Tetragonal Mg2ZrTiO6 from first principles

This crystal was built from PbTiO3 (P4mm) by replacing 50% of the Ti by Zr in an ordered pattern, then replacing Pb by Ge, then replacing Ge by Mg.

PBEsol: plane-wave DFT, gave the structure
r2SCAN0: hybrid DFT, at the PBEsol geometry
MACE-MPA-0: machine-learned potential, relaxed for itself

Computing times, on virtual CPUs of a shared Intel Xeon (Granite Rapids) server
Method | k-points | One run
PBEsol | 6×6×6 | 14 s on 1 CPU
r2SCAN | 6×6×6 | 58 s on 1 CPU
r2SCAN0 | 3×3×3 | 2.3 min on 1 CPU
MACE-MPA-0 | n/a | under 1 s on 1 CPU
One run is the wall time to compute the 10-atom cell from scratch, at fixed geometry with those k-points, plus any analysis of its bands, orbitals and charges, which differs between methods.

A machine-learned potential finds that this structure, once disturbed, distorts and gains at least 200 meV per atom. The r2SCAN0 k-mesh misses a band edge, which was reached by a step of 0.08 eV along the PBEsol bands.

data_Mg2ZrTiO6
_symmetry_space_group_name_H-M 'I4mm'
_symmetry_Int_Tables_number 107
_cell_length_a 5.335
_cell_length_b 5.335
_cell_length_c 9.348
_cell_angle_alpha 90
_cell_angle_beta 90
_cell_angle_gamma 90
loop_
_atom_site_label
_atom_site_fract_x
_atom_site_fract_y
_atom_site_fract_z
O1 0.2529 0.2529 0.2202
O2 0 0 0.5032
O3 0 0 0.966
Zr1 0 0 0.3021
Ti1 0 0 0.7816
Mg1 0 0.5 0.1282

Mg has 4 O at 2.07 Å; Zr has 5 O at 1.88 to 2.06 Å; Ti has 5 O at 1.72 to 1.95 Å.

At 0 K, PBEsol finds it unstable, with imaginary vibration at the zone centre (down to 159i cm⁻¹).

Property | PBEsol | r2SCAN0 | MACE-MPA-0
Band gap (eV) | 2.88 | 5.39 | n/a
Formation energy (eV/atom) | −2.809 | n/a | −2.900
Volume per atom (Å³) | 13.30 | n/a | 14.49
Harmonic-mean electron mass (m_e) | 0.507 | n/a | n/a
Highest TO phonon at Γ (cm⁻¹) | 835 | n/a | 850

In PBEsol the gap is indirect; the valence edge is mainly O p; the conduction edge is mainly O s and Mg s.